Orthorhombic Tl3IBr2 from first principles

Tl3IBr2 was derived from Tl3ClBr2 (Immm) by replacing Cl by I.

How was it computed?
The geometry is from r2SCAN (our DFT code, 500 eV cutoff) under symmetry constraints. Single-point runs followed with the hybrid HSE06 (our DFT code). Values from PBEsol (our DFT code) follow a separate relaxation.

Computing times, on virtual CPUs of a shared AMD EPYC server
Method | k-points | One run
r2SCAN (our DFT code) | 6×6×6 | 50 s on 1 CPU
PBEsol (our DFT code) | 6×6×6 | 28 s on 1 CPU
LAK (VASP) | 6×6×6 | not given
HSE06 (our DFT code) | 4×4×4 | 46 s on 2 CPUs
DD-RSH-CAM (our DFT code) | 4×4×4 | 57 s on 2 CPUs
One run is the wall time to compute the 6-atom cell from scratch, at fixed geometry with those k-points, plus any analysis of its bands, orbitals and charges, which differs between methods. One run of DD-RSH-CAM (our DFT code) leaves out the run for its permittivity.

Spin-orbit coupling is left out of the properties listed below, though the crystal holds I and Tl. The formation energy's elemental references include the Br2 molecule and the I2 molecule.

Where are the atoms?
The crystal is orthorhombic (Immm). Its primitive cell in extended XYZ format, in Å:
6
Lattice="-4.8144 0 0 0 6.8357 0 2.4072 -3.4178 -7.2019" pbc="T T T"
I 0 3.418 0
Br 0 3.418 -4.849
Br -2.407 0 -2.353
Tl 0 0 0
Tl -2.407 3.418 -2.563
Tl 0 0 -4.639

Tl has 4 Br at 3.32 to 3.42 and 2 I at 3.42 to 3.52 Å.

What does the calculation predict?
Property | Method and value
Band gap (eV) | r2SCAN gives 2.40, HSE06 gives 2.72, PBEsol gives 1.73
Formation energy (eV/atom) | r2SCAN gives −0.992, PBEsol gives −0.832
Volume per atom (Å³) | r2SCAN gives 39.50, PBEsol gives 37.15
Bulk modulus (GPa) | PBEsol gives 20
Mean electronic permittivity | r2SCAN gives 4.80, PBEsol gives 5.79
Shear modulus (GPa) | PBEsol gives 7

In r2SCAN the gap is direct; the valence edge is mainly I p, Tl s and Br p; the conduction edge is mainly Tl p. BEEF-vdW in the program VASP disagrees on the volume per atom, giving 43.45 Å³.

What is known of its stability?
At 0 K, r2SCAN finds a vibration that is very soft or unstable, though BEEF-vdW in the program VASP finds no imaginary vibration at the zone centre.